Relaxed structures: Nb2CoSi2

In Nb2CoSi2, one Co atom in 6 was replaced by Al, Fe or Pt. All runs used one cell of 30 atoms, in which the atoms and the lattice relaxed.

Al substituting for Co in Nb2CoSi2 (C2/m), 1 in 6, relaxed in r2SCAN:
30
Lattice="-4.8512 -5.5116 -0.0211 -4.8512 5.5116 -0.0211 4.371 0 -7.9873" pbc="T T T"
Si 0.507 -3.576 -7.525
Si 0.671 0 -7.493
Si 0.507 3.576 -7.525
Co 1.7 -1.864 -6.896
Co 1.7 1.864 -6.896
Al -3.205 0 -6.841
Nb -1.12 -1.769 -6.564
Nb -5.954 0 -6.624
Nb -1.12 1.769 -6.564
Si -1.957 -3.668 -4.979
Si -1.957 3.668 -4.979
Nb -4.055 -1.835 -4.858
Nb 0.828 0 -4.85
Nb -4.055 1.835 -4.858
Si -1.845 0 -4.828
Nb -1.222 -1.887 -3.173
Nb -6.129 0 -3.206
Nb -1.222 1.887 -3.173
Si -3.342 -3.683 -3.059
Si -3.368 0 -3.059
Si -3.342 3.683 -3.059
Nb -4.218 -1.844 -1.467
Nb -4.218 1.844 -1.467
Nb 0.605 0 -1.44
Co -7.051 -1.803 -1.081
Co -2.163 0 -1.143
Co -7.051 1.803 -1.081
Si -6.009 -3.656 -0.57
Si -5.878 0 -0.613
Si -6.009 3.656 -0.57

Al substituting for Co in Nb2CoSi2 (C2/m), 1 in 6, relaxed in PBEsol:
30
Lattice="-4.8157 -5.5055 -0.0281 -4.8157 5.5055 -0.0281 4.3273 0 -7.9543" pbc="T T T"
Si 0.493 -3.576 -7.499
Si 0.672 0 -7.467
Si 0.493 3.576 -7.499
Co 1.672 -1.866 -6.846
Al -3.196 0 -6.801
Co 1.672 1.866 -6.846
Nb -5.932 0 -6.616
Nb -1.122 -1.764 -6.546
Nb -1.122 1.764 -6.546
Si -1.931 -3.663 -4.962
Si -1.931 3.663 -4.962
Nb -4.031 -1.837 -4.845
Si -1.82 0 -4.809
Nb 0.822 0 -4.832
Nb -4.031 1.837 -4.845
Nb -1.224 -1.888 -3.164
Nb -6.092 0 -3.205
Nb -1.224 1.888 -3.164
Si -3.336 -3.68 -3.057
Si -3.368 0 -3.062
Si -3.336 3.68 -3.057
Nb -4.183 -1.844 -1.466
Nb -4.183 1.844 -1.466
Nb 0.598 0 -1.434
Co -2.141 0 -1.172
Co -6.997 -1.796 -1.104
Co -6.997 1.796 -1.104
Si -5.977 -3.651 -0.578
Si -5.833 0 -0.621
Si -5.977 3.651 -0.578

Al substituting for Co in Nb2CoSi2 (C2/m), 1 in 6, relaxed in r2SCAN+rVV10:
30
Lattice="-4.8405 -5.5022 -0.0212 -4.8405 5.5022 -0.0212 4.3611 0 -7.9733" pbc="T T T"
Si 0.506 -3.57 -7.512
Si 0.669 0 -7.479
Si 0.506 3.57 -7.512
Co 1.696 -1.86 -6.883
Co 1.696 1.86 -6.883
Al -3.198 0 -6.829
Nb -1.118 -1.767 -6.553
Nb -5.943 0 -6.613
Nb -1.118 1.767 -6.553
Si -1.952 -3.662 -4.97
Si -1.952 3.662 -4.97
Nb -4.047 -1.833 -4.85
Si -1.841 0 -4.821
Nb 0.825 0 -4.841
Nb -4.047 1.833 -4.85
Nb -1.22 -1.883 -3.167
Nb -6.114 0 -3.201
Nb -1.22 1.883 -3.167
Si -3.335 -3.677 -3.054
Si -3.361 0 -3.053
Si -3.335 3.677 -3.054
Nb -4.208 -1.841 -1.465
Nb -4.208 1.841 -1.465
Nb 0.604 0 -1.438
Co -7.035 -1.8 -1.081
Co -2.158 0 -1.141
Co -7.035 1.8 -1.081
Si -5.995 -3.65 -0.569
Si -5.865 0 -0.613
Si -5.995 3.65 -0.569

Fe substituting for Co in Nb2CoSi2 (C2/m), 1 in 6, relaxed in r2SCAN:
30
Lattice="-4.8419 -5.5022 0.0016 -4.8419 5.5022 0.0016 4.3996 0 -7.9455" pbc="T T T"
Si 0.631 -3.66 -7.398
Si 0.642 0 -7.414
Si 0.631 3.66 -7.398
Co 1.724 -1.831 -6.901
Fe -3.111 0 -6.949
Co 1.724 1.831 -6.901
Nb -1.099 -1.819 -6.524
Nb -5.934 0 -6.514
Nb -1.099 1.819 -6.524
Si -1.95 -3.663 -4.927
Si -1.962 0 -4.93
Si -1.95 3.663 -4.927
Nb -4.025 -1.835 -4.796
Nb 0.814 0 -4.806
Nb -4.025 1.835 -4.796
Nb -6.089 0 -3.152
Nb -1.256 -1.837 -3.141
Nb -1.256 1.837 -3.141
Si -3.333 -3.674 -3.011
Si -3.331 0 -3.012
Si -3.333 3.674 -3.011
Nb -4.192 -1.837 -1.421
Nb 0.65 0 -1.407
Nb -4.192 1.837 -1.421
Co -7.013 -1.829 -1.024
Co -2.166 0 -1.045
Co -7.013 1.829 -1.024
Si -5.905 0 -0.554
Si -5.922 -3.667 -0.531
Si -5.922 3.667 -0.531

Fe substituting for Co in Nb2CoSi2 (C2/m), 1 in 6, relaxed in PBEsol:
30
Lattice="-4.8056 -5.4968 -0.003 -4.8056 5.4968 -0.003 4.3591 0 -7.9142" pbc="T T T"
Si 0.62 -3.656 -7.371
Si 0.637 0 -7.386
Si 0.62 3.656 -7.371
Co 1.699 -1.831 -6.858
Fe -3.1 0 -6.915
Co 1.699 1.831 -6.858
Nb -1.1 -1.817 -6.504
Nb -5.899 0 -6.498
Nb -1.1 1.817 -6.504
Si -1.925 -3.66 -4.909
Si -1.935 0 -4.911
Si -1.925 3.66 -4.909
Nb -3.996 -1.829 -4.784
Nb 0.807 0 -4.787
Nb -3.996 1.829 -4.784
Nb -1.253 -1.837 -3.133
Nb -6.049 0 -3.148
Nb -1.253 1.837 -3.133
Si -3.326 -3.67 -3.008
Si -3.323 0 -3.008
Si -3.326 3.67 -3.008
Nb -4.158 -1.836 -1.419
Nb 0.645 0 -1.401
Nb -4.158 1.836 -1.419
Co -2.144 0 -1.062
Co -6.957 -1.824 -1.041
Co -6.957 1.824 -1.041
Si -5.859 0 -0.56
Si -5.885 -3.662 -0.537
Si -5.885 3.662 -0.537

Fe substituting for Co in Nb2CoSi2 (C2/m), 1 in 6, relaxed in r2SCAN+rVV10:
30
Lattice="-4.831 -5.4929 0.0012 -4.831 5.4929 0.0012 4.3891 0 -7.9309" pbc="T T T"
Si 0.628 -3.653 -7.385
Si 0.639 0 -7.401
Si 0.628 3.653 -7.385
Co 1.719 -1.828 -6.889
Fe -3.105 0 -6.936
Co 1.719 1.828 -6.889
Nb -1.098 -1.816 -6.512
Nb -5.922 0 -6.503
Nb -1.098 1.816 -6.512
Si -1.945 -3.657 -4.918
Si -1.958 0 -4.921
Si -1.945 3.657 -4.918
Nb -4.018 -1.832 -4.788
Nb 0.811 0 -4.797
Nb -4.018 1.832 -4.788
Nb -1.252 -1.833 -3.136
Nb -6.075 0 -3.147
Nb -1.252 1.833 -3.136
Si -3.326 -3.668 -3.006
Si -3.324 0 -3.007
Si -3.326 3.668 -3.006
Nb -4.182 -1.834 -1.419
Nb 0.649 0 -1.405
Nb -4.182 1.834 -1.419
Co -6.997 -1.826 -1.023
Co -2.161 0 -1.043
Co -6.997 1.826 -1.023
Si -5.892 0 -0.554
Si -5.909 -3.661 -0.531
Si -5.909 3.661 -0.531

Pt substituting for Co in Nb2CoSi2 (C2/m), 1 in 6, relaxed in r2SCAN:
30
Lattice="-4.8815 -5.5158 -0.0065 -4.8815 5.5158 -0.0065 4.4222 0 -7.9774" pbc="T T T"
Si 0.575 -3.6 -7.501
Si 0.575 3.6 -7.501
Si 0.645 0 -7.449
Co 1.745 -1.834 -6.917
Pt -3.174 0 -6.867
Co 1.745 1.834 -6.917
Nb -6.022 0 -6.571
Nb -1.051 -1.861 -6.527
Nb -1.051 1.861 -6.527
Si -1.974 -3.679 -4.946
Si -1.868 0 -4.87
Si -1.974 3.679 -4.946
Nb -4.091 -1.882 -4.817
Nb 0.833 0 -4.822
Nb -4.091 1.882 -4.817
Nb -1.264 -1.862 -3.151
Nb -6.144 0 -3.178
Nb -1.264 1.862 -3.151
Si -3.375 0 -3.057
Si -3.364 -3.685 -3.035
Si -3.364 3.685 -3.035
Nb -4.243 -1.833 -1.454
Nb -4.243 1.833 -1.454
Nb 0.603 0 -1.448
Co -7.076 -1.831 -1.077
Co -2.207 0 -1.073
Co -7.076 1.831 -1.077
Si -5.915 0 -0.579
Si -6.001 -3.672 -0.547
Si -6.001 3.672 -0.547

Pt substituting for Co in Nb2CoSi2 (C2/m), 1 in 6, relaxed in PBEsol:
30
Lattice="-4.8436 -5.511 -0.0116 -4.8436 5.511 -0.0116 4.3794 0 -7.9461" pbc="T T T"
Si 0.563 -3.595 -7.473
Si 0.563 3.595 -7.473
Si 0.639 0 -7.421
Co 1.718 -1.833 -6.872
Co 1.718 1.833 -6.872
Pt -3.163 0 -6.838
Nb -5.989 0 -6.557
Nb -1.057 -1.856 -6.509
Nb -1.057 1.856 -6.509
Si -1.946 -3.675 -4.928
Si -1.843 0 -4.852
Si -1.946 3.675 -4.928
Nb -4.057 -1.88 -4.806
Nb 0.825 0 -4.803
Nb -4.057 1.88 -4.806
Nb -6.102 0 -3.175
Nb -1.26 -1.862 -3.141
Si -3.366 0 -3.055
Nb -1.26 1.862 -3.141
Si -3.356 -3.683 -3.031
Si -3.356 3.683 -3.031
Nb -4.206 -1.832 -1.454
Nb -4.206 1.832 -1.454
Nb 0.601 0 -1.439
Co -7.018 -1.824 -1.092
Co -2.185 0 -1.091
Co -7.018 1.824 -1.092
Si -5.963 -3.668 -0.554
Si -5.869 0 -0.588
Si -5.963 3.668 -0.554

Pt substituting for Co in Nb2CoSi2 (C2/m), 1 in 6, relaxed in r2SCAN+rVV10:
30
Lattice="-4.8701 -5.5058 -0.0073 -4.8701 5.5058 -0.0073 4.4105 0 -7.9632" pbc="T T T"
Si 0.571 -3.593 -7.488
Si 0.571 3.593 -7.488
Si 0.642 0 -7.436
Co 1.738 -1.831 -6.903
Pt -3.169 0 -6.855
Co 1.738 1.831 -6.903
Nb -6.01 0 -6.561
Nb -1.052 -1.857 -6.517
Nb -1.052 1.857 -6.517
Si -1.969 -3.672 -4.938
Si -1.864 0 -4.862
Si -1.969 3.672 -4.938
Nb -4.082 -1.877 -4.809
Nb 0.83 0 -4.813
Nb -4.082 1.877 -4.809
Nb -6.129 0 -3.174
Nb -1.261 -1.858 -3.146
Si -3.368 0 -3.052
Nb -1.261 1.858 -3.146
Si -3.357 -3.679 -3.031
Si -3.357 3.679 -3.031
Nb -4.232 -1.83 -1.453
Nb -4.232 1.83 -1.453
Nb 0.603 0 -1.445
Co -7.059 -1.827 -1.077
Co -2.201 0 -1.073
Co -7.059 1.827 -1.077
Si -5.901 0 -0.579
Si -5.987 -3.666 -0.547
Si -5.987 3.666 -0.547
